Relaxed structures: SrZn2Al2

In SrZn2Al2, every Sr atom was replaced by Ca, Ba or La. Each began in the structure of SrZn2Al2, and the atoms and the lattice relaxed within its symmetry.

SrZn2Al2 (P4/mmm), relaxed in PBEsol (our DFT code):
{"group": "P4/mmm", "cell": {"a": 4.166, "c": 5.748}, "sites": [["Al", "2e", 0, 0.5, 0.5], ["Sr", "1a", 0, 0, 0], ["Zn", "2h", 0.5, 0.5, 0.2197]]}

SrZn2Al2 (P4/mmm), relaxed in LDA (Quantum ESPRESSO):
{"group": "P4/mmm", "cell": {"a": 4.111, "c": 5.668}, "sites": [["Al", "2e", 0, 0.5, 0.5], ["Sr", "1a", 0, 0, 0], ["Zn", "2h", 0.5, 0.5, 0.2193]]}

SrZn2Al2 (P4/mmm), relaxed in optPBE-vdW (VASP):
{"group": "P4/mmm", "cell": {"a": 4.228, "c": 5.895}, "sites": [["Al", "2e", 0, 0.5, 0.5], ["Sr", "1a", 0, 0, 0], ["Zn", "2h", 0.5, 0.5, 0.2198]]}

SrZn2Al2 (P4/mmm), relaxed in HSE06 (our DFT code):
{"group": "P4/mmm", "cell": {"a": 4.202, "c": 5.902}, "sites": [["Al", "2e", 0, 0.5, 0.5], ["Sr", "1a", 0, 0, 0], ["Zn", "2h", 0.5, 0.5, 0.2213]]}

SrZn2Al2 (P4/mmm), relaxed in WC (SIESTA):
{"group": "P4/mmm", "cell": {"a": 4.185, "c": 5.712}, "sites": [["Al", "2e", 0, 0.5, 0.5], ["Sr", "1a", 0, 0, 0], ["Zn", "2h", 0.5, 0.5, 0.2204]]}

CaZn2Al2 (P4/mmm), relaxed in PBEsol (our DFT code):
{"group": "P4/mmm", "cell": {"a": 4.061, "c": 5.676}, "sites": [["Al", "2e", 0, 0.5, 0.5], ["Ca", "1a", 0, 0, 0], ["Zn", "2h", 0.5, 0.5, 0.2142]]}

CaZn2Al2 (P4/mmm), relaxed in LDA (Quantum ESPRESSO):
{"group": "P4/mmm", "cell": {"a": 4.005, "c": 5.591}, "sites": [["Al", "2e", 0, 0.5, 0.5], ["Ca", "1a", 0, 0, 0], ["Zn", "2h", 0.5, 0.5, 0.2138]]}

CaZn2Al2 (P4/mmm), relaxed in optPBE-vdW (VASP):
{"group": "P4/mmm", "cell": {"a": 4.115, "c": 5.798}, "sites": [["Al", "2e", 0, 0.5, 0.5], ["Ca", "1a", 0, 0, 0], ["Zn", "2h", 0.5, 0.5, 0.2142]]}

CaZn2Al2 (P4/mmm), relaxed in HSE06 (our DFT code):
{"group": "P4/mmm", "cell": {"a": 4.103, "c": 5.795}, "sites": [["Al", "2e", 0, 0.5, 0.5], ["Ca", "1a", 0, 0, 0], ["Zn", "2h", 0.5, 0.5, 0.2158]]}

BaZn2Al2 (P4/mmm), relaxed in PBEsol (our DFT code):
{"group": "P4/mmm", "cell": {"a": 4.264, "c": 5.914}, "sites": [["Al", "2e", 0, 0.5, 0.5], ["Ba", "1a", 0, 0, 0], ["Zn", "2h", 0.5, 0.5, 0.2273]]}

BaZn2Al2 (P4/mmm), relaxed in LDA (Quantum ESPRESSO):
{"group": "P4/mmm", "cell": {"a": 4.215, "c": 5.841}, "sites": [["Al", "2e", 0, 0.5, 0.5], ["Ba", "1a", 0, 0, 0], ["Zn", "2h", 0.5, 0.5, 0.2275]]}

BaZn2Al2 (P4/mmm), relaxed in optPBE-vdW (VASP):
{"group": "P4/mmm", "cell": {"a": 4.345, "c": 6.065}, "sites": [["Al", "2e", 0, 0.5, 0.5], ["Ba", "1a", 0, 0, 0], ["Zn", "2h", 0.5, 0.5, 0.2285]]}

BaZn2Al2 (P4/mmm), relaxed in HSE06 (our DFT code):
{"group": "P4/mmm", "cell": {"a": 4.31, "c": 6.076}, "sites": [["Al", "2e", 0, 0.5, 0.5], ["Ba", "1a", 0, 0, 0], ["Zn", "2h", 0.5, 0.5, 0.2301]]}

LaZn2Al2 (P4/mmm), relaxed in PBEsol (our DFT code):
{"group": "P4/mmm", "cell": {"a": 4.162, "c": 5.582}, "sites": [["Al", "2e", 0, 0.5, 0.5], ["La", "1a", 0, 0, 0], ["Zn", "2h", 0.5, 0.5, 0.2185]]}

LaZn2Al2 (P4/mmm), relaxed in LDA (Quantum ESPRESSO):
{"group": "P4/mmm", "cell": {"a": 4.116, "c": 5.519}, "sites": [["Al", "2e", 0, 0.5, 0.5], ["La", "1a", 0, 0, 0], ["Zn", "2h", 0.5, 0.5, 0.2186]]}

LaZn2Al2 (P4/mmm), relaxed in optPBE-vdW (VASP):
{"group": "P4/mmm", "cell": {"a": 4.226, "c": 5.691}, "sites": [["Al", "2e", 0, 0.5, 0.5], ["La", "1a", 0, 0, 0], ["Zn", "2h", 0.5, 0.5, 0.219]]}

LaZn2Al2 (P4/mmm), relaxed in HSE06 (our DFT code):
{"group": "P4/mmm", "cell": {"a": 4.226, "c": 5.623}, "sites": [["Al", "2e", 0, 0.5, 0.5], ["La", "1a", 0, 0, 0], ["Zn", "2h", 0.5, 0.5, 0.2208]]}

LaZn2Al2 (P4/mmm), relaxed in WC (SIESTA):
{"group": "P4/mmm", "cell": {"a": 4.152, "c": 5.601}, "sites": [["Al", "2e", 0, 0.5, 0.5], ["La", "1a", 0, 0, 0], ["Zn", "2h", 0.5, 0.5, 0.218]]}

LaZn2Al2 (P4/mmm), held on the lattice of SrZn2Al2, relaxed in r2SCAN (our DFT code):
{"group": "P4/mmm", "cell": {"a": 4.199, "c": 5.779}, "sites": [["Al", "2e", 0, 0.5, 0.5], ["La", "1a", 0, 0, 0], ["Zn", "2h", 0.5, 0.5, 0.2196]]}

LaZn2Al2 (P4/mmm), held on the lattice of SrZn2Al2, relaxed in PBEsol (our DFT code):
{"group": "P4/mmm", "cell": {"a": 4.166, "c": 5.748}, "sites": [["Al", "2e", 0, 0.5, 0.5], ["La", "1a", 0, 0, 0], ["Zn", "2h", 0.5, 0.5, 0.2175]]}

LaZn2Al2 (P4/mmm), held on the lattice of SrZn2Al2, relaxed in LDA (Quantum ESPRESSO):
{"group": "P4/mmm", "cell": {"a": 4.111, "c": 5.668}, "sites": [["Al", "2e", 0, 0.5, 0.5], ["La", "1a", 0, 0, 0], ["Zn", "2h", 0.5, 0.5, 0.2175]]}

LaZn2Al2 (P4/mmm), held on the lattice of SrZn2Al2, relaxed in optPBE-vdW (VASP):
{"group": "P4/mmm", "cell": {"a": 4.228, "c": 5.895}, "sites": [["Al", "2e", 0, 0.5, 0.5], ["La", "1a", 0, 0, 0], ["Zn", "2h", 0.5, 0.5, 0.2179]]}

LaZn2Al2 (P4/mmm), held on the lattice of SrZn2Al2, relaxed in HSE06 (our DFT code):
{"group": "P4/mmm", "cell": {"a": 4.202, "c": 5.902}, "sites": [["Al", "2e", 0, 0.5, 0.5], ["La", "1a", 0, 0, 0], ["Zn", "2h", 0.5, 0.5, 0.2188]]}
